Relaxed structures: SrBi2O6

In SrBi2O6 at 7.5 GPa, every Bi atom was replaced by As or Nb. Each began in the structure of SrBi2O6, and the atoms and the lattice relaxed at 7.5 GPa within its symmetry.

SrAs2O6 (P-31m), at 7.5 GPa, relaxed in r2SCAN (VASP):
{"group": "P-31m", "cell": {"a": 4.825, "c": 5.282}, "sites": [["As", "2d", "1/3", "2/3", 0.5], ["O", "6k", 0, 0.3833, 0.304], ["Sr", "1a", 0, 0, 0]]}

SrAs2O6 (P-31m), at 7.5 GPa, relaxed in PBEsol (VASP):
{"group": "P-31m", "cell": {"a": 4.847, "c": 5.244}, "sites": [["As", "2d", "1/3", "2/3", 0.5], ["O", "6k", 0, 0.3832, 0.3003], ["Sr", "1a", 0, 0, 0]]}

SrNb2O6 (P-31m), at 7.5 GPa, relaxed in r2SCAN (VASP):
{"group": "P-31m", "cell": {"a": 5.273, "c": 5.008}, "sites": [["Nb", "2d", "1/3", "2/3", 0.5], ["O", "6k", 0, 0.3836, 0.2813], ["Sr", "1a", 0, 0, 0]]}

SrNb2O6 (P-31m), at 7.5 GPa, relaxed in PBEsol (VASP):
{"group": "P-31m", "cell": {"a": 5.247, "c": 4.98}, "sites": [["Nb", "2d", "1/3", "2/3", 0.5], ["O", "6k", 0, 0.3825, 0.28], ["Sr", "1a", 0, 0, 0]]}
